Computed properties of Mg4BiPN6 (Cm)

Mg4BiPN6 was derived from Mg2SbN3 (Cmc21) by replacing 50% of the Sb by Bi in an ordered pattern, then replacing Sb by P.

Method
Our DFT code relaxed the cell in r2SCAN, with our DFT code's soft PAW datasets, plane waves to 500 eV, Gaussian smearing of 0.02 eV. That geometry also served for the hybrid HSE06 (our DFT code). A copy was also relaxed with PBEsol (our DFT code).

Computing times, on virtual CPUs of a shared AMD EPYC server
Method | k-points | One run
r2SCAN (our DFT code) | 5×5×5 | 77 s on 1 CPU
PBEsol (our DFT code) | 5×5×5 | 38 s on 1 CPU
LAK (VASP) | 5×5×5 | not given
TASK (VASP) | 5×5×5 | not given
HSE06 (our DFT code) | 3×3×3 | 56 s on 1 CPU
B3LYP (VASP) | 3×3×3 | not given
One run is the wall time to compute the 12-atom cell from scratch, at fixed geometry with those k-points, plus any analysis of its bands, orbitals and charges, which differs between methods.

Spin-orbit coupling is left out of the properties listed below, though the crystal holds Bi. The formation energy's elemental references include orthorhombic P.

Structure
The crystal is monoclinic (Cm). Its primitive cell in POSCAR format:
Mg4BiPN6
1.0
5.0126 -2.9061 0.013
5.0126 2.9061 -0.013
0 -0.024 5.1982
N Mg Bi P
6 4 1 1
Direct
0.3881 0.6119 0.0905
0.674 0.326 0.6798
0.3393 0.0029 0.6034
0.6653 0.0606 0.1035
0.9971 0.6607 0.6034
0.9394 0.3347 0.1035
0.3296 0.021 0.0031
0.674 0.0051 0.5004
0.979 0.6704 0.0031
0.9949 0.326 0.5004
0.3418 0.6582 0.5087
0.6776 0.3224 0.0071

Properties
Property | r2SCAN | HSE06 | PBEsol
Band gap (eV) | 1.63 | 2.49 | 1.21
Formation energy (eV/atom) | −0.622 | n/a | −0.551
Volume per atom (Å³) | 12.62 | n/a | 12.65
Mean static permittivity | 10.0 | n/a | 10.8
Bulk modulus (GPa) | n/a | n/a | 126

In r2SCAN the gap is indirect; the valence edge is mainly N p; the conduction edge is mainly N p, N s and Mg s.

Stability
At 0 K, r2SCAN finds no imaginary vibration at the zone centre.